Relaxed structures: AgPtCuAl5

A uniaxial stress strained AgPtCuAl5 along [001]. Positive strain is tensile. The atoms and the rest of the lattice relaxed, so that the only stress is the imposed one.

AgPtCuAl5 (P4mm), -1.5% uniaxial strain along [001], relaxed in r2SCAN (VASP):
{"group": "P4mm", "cell": {"a": 2.842, "c": 14.769}, "sites": [["Ag", "1a", 0, 0, 0.2472], ["Al", "1a", 0, 0, 0.752], ["Al", "1b", 0.5, 0.5, 0.1122], ["Al", "1b", 0.5, 0.5, 0.3806], ["Al", "1b", 0.5, 0.5, 0.6153], ["Al", "1b", 0.5, 0.5, 0.8923], ["Cu", "1a", 0, 0, 0.0042], ["Pt", "1a", 0, 0, 0.4961]]}

AgPtCuAl5 (P4mm), -1.5% uniaxial strain along [001], relaxed in PBEsol (VASP):
{"group": "P4mm", "cell": {"a": 2.847, "c": 14.724}, "sites": [["Ag", "1a", 0, 0, 0.2475], ["Al", "1a", 0, 0, 0.7516], ["Al", "1b", 0.5, 0.5, 0.1142], ["Al", "1b", 0.5, 0.5, 0.379], ["Al", "1b", 0.5, 0.5, 0.6134], ["Al", "1b", 0.5, 0.5, 0.8939], ["Cu", "1a", 0, 0, 0.0059], ["Pt", "1a", 0, 0, 0.4945]]}

AgPtCuAl5 (P4mm), -0.75% uniaxial strain along [001], relaxed in r2SCAN (VASP):
{"group": "P4mm", "cell": {"a": 2.835, "c": 14.881}, "sites": [["Ag", "1a", 0, 0, 0.2474], ["Al", "1a", 0, 0, 0.7519], ["Al", "1b", 0.5, 0.5, 0.112], ["Al", "1b", 0.5, 0.5, 0.381], ["Al", "1b", 0.5, 0.5, 0.6155], ["Al", "1b", 0.5, 0.5, 0.8919], ["Cu", "1a", 0, 0, 0.0039], ["Pt", "1a", 0, 0, 0.4966]]}

AgPtCuAl5 (P4mm), -0.75% uniaxial strain along [001], relaxed in PBEsol (VASP):
{"group": "P4mm", "cell": {"a": 2.839, "c": 14.837}, "sites": [["Ag", "1a", 0, 0, 0.2476], ["Al", "1a", 0, 0, 0.7516], ["Al", "1b", 0.5, 0.5, 0.1139], ["Al", "1b", 0.5, 0.5, 0.3795], ["Al", "1b", 0.5, 0.5, 0.6137], ["Al", "1b", 0.5, 0.5, 0.8934], ["Cu", "1a", 0, 0, 0.0054], ["Pt", "1a", 0, 0, 0.495]]}

AgPtCuAl5 (P4mm), +0.75% uniaxial strain along [001], relaxed in r2SCAN (VASP):
{"group": "P4mm", "cell": {"a": 2.822, "c": 15.106}, "sites": [["Ag", "1a", 0, 0, 0.2479], ["Al", "1a", 0, 0, 0.7516], ["Al", "1b", 0.5, 0.5, 0.1116], ["Al", "1b", 0.5, 0.5, 0.3819], ["Al", "1b", 0.5, 0.5, 0.6158], ["Al", "1b", 0.5, 0.5, 0.8909], ["Cu", "1a", 0, 0, 0.003], ["Pt", "1a", 0, 0, 0.4973]]}

AgPtCuAl5 (P4mm), +0.75% uniaxial strain along [001], relaxed in PBEsol (VASP):
{"group": "P4mm", "cell": {"a": 2.825, "c": 15.061}, "sites": [["Ag", "1a", 0, 0, 0.2481], ["Al", "1a", 0, 0, 0.7513], ["Al", "1b", 0.5, 0.5, 0.1135], ["Al", "1b", 0.5, 0.5, 0.3802], ["Al", "1b", 0.5, 0.5, 0.614], ["Al", "1b", 0.5, 0.5, 0.8925], ["Cu", "1a", 0, 0, 0.0046], ["Pt", "1a", 0, 0, 0.4957]]}

AgPtCuAl5 (P4mm), +1.5% uniaxial strain along [001], relaxed in r2SCAN (VASP):
{"group": "P4mm", "cell": {"a": 2.815, "c": 15.218}, "sites": [["Ag", "1a", 0, 0, 0.2481], ["Al", "1a", 0, 0, 0.7515], ["Al", "1b", 0.5, 0.5, 0.1113], ["Al", "1b", 0.5, 0.5, 0.3824], ["Al", "1b", 0.5, 0.5, 0.6161], ["Al", "1b", 0.5, 0.5, 0.8903], ["Cu", "1a", 0, 0, 0.0025], ["Pt", "1a", 0, 0, 0.4978]]}

AgPtCuAl5 (P4mm), +1.5% uniaxial strain along [001], relaxed in PBEsol (VASP):
{"group": "P4mm", "cell": {"a": 2.819, "c": 15.173}, "sites": [["Ag", "1a", 0, 0, 0.2483], ["Al", "1a", 0, 0, 0.7512], ["Al", "1b", 0.5, 0.5, 0.1133], ["Al", "1b", 0.5, 0.5, 0.3807], ["Al", "1b", 0.5, 0.5, 0.6142], ["Al", "1b", 0.5, 0.5, 0.8919], ["Cu", "1a", 0, 0, 0.0042], ["Pt", "1a", 0, 0, 0.4961]]}

AgPtCuAl5 (P4mm), +1.5% uniaxial strain along [001], other dimensions held, relaxed in r2SCAN (VASP):
{"group": "P4mm", "cell": {"a": 2.829, "c": 15.218}, "sites": [["Ag", "1a", 0, 0, 0.2483], ["Al", "1a", 0, 0, 0.7513], ["Al", "1b", 0.5, 0.5, 0.1114], ["Al", "1b", 0.5, 0.5, 0.3826], ["Al", "1b", 0.5, 0.5, 0.6154], ["Al", "1b", 0.5, 0.5, 0.8907], ["Cu", "1a", 0, 0, 0.0027], ["Pt", "1a", 0, 0, 0.4975]]}

AgPtCuAl5 (P4mm), +1.5% uniaxial strain along [001], other dimensions held, relaxed in PBEsol (VASP):
{"group": "P4mm", "cell": {"a": 2.831, "c": 15.173}, "sites": [["Ag", "1a", 0, 0, 0.2485], ["Al", "1a", 0, 0, 0.751], ["Al", "1b", 0.5, 0.5, 0.1134], ["Al", "1b", 0.5, 0.5, 0.3809], ["Al", "1b", 0.5, 0.5, 0.6135], ["Al", "1b", 0.5, 0.5, 0.8924], ["Cu", "1a", 0, 0, 0.0045], ["Pt", "1a", 0, 0, 0.4958]]}
